Relaxed structures: MgLaYAg

In MgLaYAg, one Mg atom in 8 was replaced by Zn or Pb. All runs used one cell of 32 atoms, in which the atoms and the lattice relaxed.

MgLaYAg (P4mm), relaxed in r2SCAN (VASP):
{"group": "P4mm", "cell": {"a": 3.794, "c": 7.619}, "sites": [["Ag", "1b", 0.5, 0.5, 0.731], ["La", "1a", 0, 0, 0.996], ["Mg", "1b", 0.5, 0.5, 0.2758], ["Y", "1a", 0, 0, 0.5225]]}

MgLaYAg (P4mm), relaxed in PBEsol (VASP):
{"group": "P4mm", "cell": {"a": 3.747, "c": 7.465}, "sites": [["Ag", "1b", 0.5, 0.5, 0.7325], ["La", "1a", 0, 0, 0.996], ["Mg", "1b", 0.5, 0.5, 0.2744], ["Y", "1a", 0, 0, 0.5224]]}

MgLaYAg (P4mm), relaxed in BEEF-vdW (VASP):
{"group": "P4mm", "cell": {"a": 3.83, "c": 7.578}, "sites": [["Ag", "1b", 0.5, 0.5, 0.732], ["La", "1a", 0, 0, 0.0022], ["Mg", "1b", 0.5, 0.5, 0.2753], ["Y", "1a", 0, 0, 0.5158]]}

Zn substituting for Mg in MgLaYAg (P4mm), 1 in 8, relaxed in r2SCAN (VASP):
{"group": "I4mm", "cell": {"a": 10.674, "c": 15.219}, "sites": [["Ag", "2a", 0, 0, 0.1345], ["Ag", "2a", 0, 0, 0.6443], ["Ag", "4b", 0, 0.5, 0.1295], ["Ag", "8c", 0.2494, 0.2494, 0.135], ["La", "8d", 0, 0.2338, 0.4963], ["La", "8d", 0, 0.2502, 0.0053], ["Mg", "2a", 0, 0, 0.8588], ["Mg", "4b", 0, 0.5, 0.3661], ["Mg", "8c", 0.2437, 0.2437, 0.8623], ["Y", "8d", 0, 0.245, 0.2437], ["Y", "8d", 0, 0.2543, 0.7358], ["Zn", "2a", 0, 0, 0.3558]]}

Zn substituting for Mg in MgLaYAg (P4mm), 1 in 8, relaxed in PBEsol (VASP):
{"group": "I4mm", "cell": {"a": 10.559, "c": 14.863}, "sites": [["Ag", "2a", 0, 0, 0.3564], ["Ag", "2a", 0, 0, 0.8658], ["Ag", "4b", 0, 0.5, 0.3716], ["Ag", "8c", 0.2497, 0.2497, 0.8659], ["La", "8d", 0, 0.2356, 0.5032], ["La", "8d", 0, 0.2497, 0.9954], ["Mg", "2a", 0, 0, 0.1404], ["Mg", "4b", 0, 0.5, 0.1329], ["Mg", "8c", 0.2446, 0.2446, 0.137], ["Y", "8d", 0, 0.2456, 0.7565], ["Y", "8d", 0, 0.2543, 0.2633], ["Zn", "2a", 0, 0, 0.6441]]}

Zn substituting for Mg in MgLaYAg (P4mm), 1 in 8, relaxed in BEEF-vdW (VASP):
{"group": "I4mm", "cell": {"a": 10.797, "c": 15.112}, "sites": [["Ag", "2a", 0, 0, 0.3611], ["Ag", "2a", 0, 0, 0.8701], ["Ag", "4b", 0, 0.5, 0.3667], ["Ag", "8c", 0.2497, 0.2497, 0.8659], ["La", "8d", 0, 0.2418, 0.505], ["La", "8d", 0, 0.2522, 0.999], ["Mg", "2a", 0, 0, 0.1379], ["Mg", "4b", 0, 0.5, 0.1373], ["Mg", "8c", 0.2456, 0.2456, 0.1373], ["Y", "8d", 0, 0.2442, 0.7543], ["Y", "8d", 0, 0.2517, 0.2596], ["Zn", "2a", 0, 0, 0.6401]]}

Pb substituting for Mg in MgLaYAg (P4mm), 1 in 8, relaxed in r2SCAN (VASP):
{"group": "I4mm", "cell": {"a": 10.594, "c": 15.709}, "sites": [["Ag", "2a", 0, 0, 0.1289], ["Ag", "2a", 0, 0, 0.6426], ["Ag", "4b", 0, 0.5, 0.1338], ["Ag", "8c", 0.2496, 0.2496, 0.1365], ["La", "8d", 0, 0.2467, 0.503], ["La", "8d", 0, 0.2496, 0.003], ["Mg", "2a", 0, 0, 0.8603], ["Mg", "4b", 0, 0.5, 0.363], ["Mg", "8c", 0.2459, 0.2459, 0.8621], ["Pb", "2a", 0, 0, 0.3608], ["Y", "8d", 0, 0.251, 0.2367], ["Y", "8d", 0, 0.2511, 0.7369]]}

Pb substituting for Mg in MgLaYAg (P4mm), 1 in 8, relaxed in PBEsol (VASP):
{"group": "I4mm", "cell": {"a": 10.489, "c": 15.311}, "sites": [["Ag", "2a", 0, 0, 0.1315], ["Ag", "2a", 0, 0, 0.6444], ["Ag", "4b", 0, 0.5, 0.1309], ["Ag", "8c", 0.2499, 0.2499, 0.1353], ["La", "8d", 0, 0.2456, 0.503], ["La", "8d", 0, 0.2481, 0.0023], ["Mg", "2a", 0, 0, 0.86], ["Mg", "4b", 0, 0.5, 0.365], ["Mg", "8c", 0.2474, 0.2474, 0.8628], ["Pb", "2a", 0, 0, 0.36], ["Y", "8d", 0, 0.2516, 0.738], ["Y", "8d", 0, 0.2523, 0.2364]]}

Pb substituting for Mg in MgLaYAg (P4mm), 1 in 8, relaxed in BEEF-vdW (VASP):
{"group": "I4mm", "cell": {"a": 10.732, "c": 15.525}, "sites": [["Ag", "2a", 0, 0, 0.13], ["Ag", "2a", 0, 0, 0.6417], ["Ag", "4b", 0, 0.5, 0.1332], ["Ag", "8c", 0.2497, 0.2497, 0.1354], ["La", "8d", 0, 0.2492, 0.9984], ["La", "8d", 0, 0.2497, 0.5011], ["Mg", "2a", 0, 0, 0.8608], ["Mg", "4b", 0, 0.5, 0.3629], ["Mg", "8c", 0.248, 0.248, 0.8623], ["Pb", "2a", 0, 0, 0.3622], ["Y", "8d", 0, 0.2506, 0.7415], ["Y", "8d", 0, 0.2517, 0.2393]]}
